Relaxed structures: InGaAs2

A uniaxial stress strained InGaAs2 along [110]. Positive strain is tensile. Indices refer to the conventional cell of the ordered crystal (P-4m2). On the cubic axes of the simpler crystal in which Ga and In aren't told apart, [110] is of the type <100>. The atoms and the rest of the lattice relaxed, so that the only stress is the imposed one.

InGaAs2 (P-4m2), relaxed in AM05 (VASP):
{"group": "P-4m2", "cell": {"a": 4.155, "c": 5.914}, "sites": [["As", "2g", 0, 0.5, 0.7695], ["Ga", "1a", 0, 0, 0], ["In", "1c", 0.5, 0.5, 0.5]]}

InGaAs2 (P-4m2), -1.5% uniaxial strain along [110], relaxed in PBE (GPAW):
{"group": "C222", "cell": {"a": 5.873, "b": 5.995, "c": 6.021}, "sites": [["As", "4k", 0.25, 0.25, 0.768], ["Ga", "2a", 0, 0, 0], ["In", "2c", 0, 0.5, 0.5]]}

InGaAs2 (P-4m2), -1.5% uniaxial strain along [110], relaxed in AM05 (VASP):
{"group": "C222", "cell": {"a": 5.789, "b": 5.909, "c": 5.942}, "sites": [["As", "4k", 0.25, 0.25, 0.7696], ["Ga", "2a", 0, 0, 0], ["In", "2c", 0, 0.5, 0.5]]}

InGaAs2 (P-4m2), -1.5% uniaxial strain along [110], relaxed in PBE+D3(BJ) (SIESTA):
{"group": "C222", "cell": {"a": 5.824, "b": 5.945, "c": 5.983}, "sites": [["As", "4k", 0.25, 0.25, 0.7694], ["Ga", "2a", 0, 0, 0], ["In", "2c", 0, 0.5, 0.5]]}

InGaAs2 (P-4m2), +1.5% uniaxial strain along [110], relaxed in PBE (GPAW):
{"group": "C222", "cell": {"a": 5.931, "b": 6.052, "c": 5.965}, "sites": [["As", "4k", 0.25, 0.25, 0.2321], ["Ga", "2a", 0, 0, 0], ["In", "2c", 0, 0.5, 0.5]]}

InGaAs2 (P-4m2), +1.5% uniaxial strain along [110], relaxed in AM05 (VASP):
{"group": "C222", "cell": {"a": 5.846, "b": 5.965, "c": 5.887}, "sites": [["As", "4k", 0.25, 0.25, 0.2305], ["Ga", "2a", 0, 0, 0], ["In", "2c", 0, 0.5, 0.5]]}

InGaAs2 (P-4m2), +1.5% uniaxial strain along [110], relaxed in PBE+D3(BJ) (SIESTA):
{"group": "C222", "cell": {"a": 5.88, "b": 6.001, "c": 5.925}, "sites": [["As", "4k", 0.25, 0.25, 0.2307], ["Ga", "2a", 0, 0, 0], ["In", "2c", 0, 0.5, 0.5]]}

InGaAs2 (P-4m2), +3% uniaxial strain along [110], relaxed in PBE (GPAW):
{"group": "C222", "cell": {"a": 5.905, "b": 6.141, "c": 5.938}, "sites": [["As", "4k", 0.25, 0.25, 0.2321], ["Ga", "2a", 0, 0, 0], ["In", "2c", 0, 0.5, 0.5]]}

InGaAs2 (P-4m2), +3% uniaxial strain along [110], relaxed in AM05 (VASP):
{"group": "C222", "cell": {"a": 5.82, "b": 6.053, "c": 5.86}, "sites": [["As", "4k", 0.25, 0.25, 0.2305], ["Ga", "2a", 0, 0, 0], ["In", "2c", 0, 0.5, 0.5]]}

InGaAs2 (P-4m2), +3% uniaxial strain along [110], relaxed in PBE+D3(BJ) (SIESTA):
{"group": "C222", "cell": {"a": 5.851, "b": 6.09, "c": 5.898}, "sites": [["As", "4k", 0.25, 0.25, 0.2307], ["Ga", "2a", 0, 0, 0], ["In", "2c", 0, 0.5, 0.5]]}

InGaAs2 (P-4m2), +3% uniaxial strain along [110], other dimensions held, relaxed in PBE (GPAW):
{"group": "C222", "cell": {"a": 5.962, "b": 6.141, "c": 5.993}, "sites": [["As", "4k", 0.25, 0.25, 0.2323], ["Ga", "2a", 0, 0, 0], ["In", "2c", 0, 0.5, 0.5]]}

InGaAs2 (P-4m2), +3% uniaxial strain along [110], other dimensions held, relaxed in AM05 (VASP):
{"group": "C222", "cell": {"a": 5.877, "b": 6.053, "c": 5.915}, "sites": [["As", "4k", 0.25, 0.25, 0.2308], ["Ga", "2a", 0, 0, 0], ["In", "2c", 0, 0.5, 0.5]]}

InGaAs2 (P-4m2), +3% uniaxial strain along [110], other dimensions held, relaxed in PBE+D3(BJ) (SIESTA):
{"group": "C222", "cell": {"a": 5.913, "b": 6.09, "c": 5.955}, "sites": [["As", "4k", 0.25, 0.25, 0.2311], ["Ga", "2a", 0, 0, 0], ["In", "2c", 0, 0.5, 0.5]]}
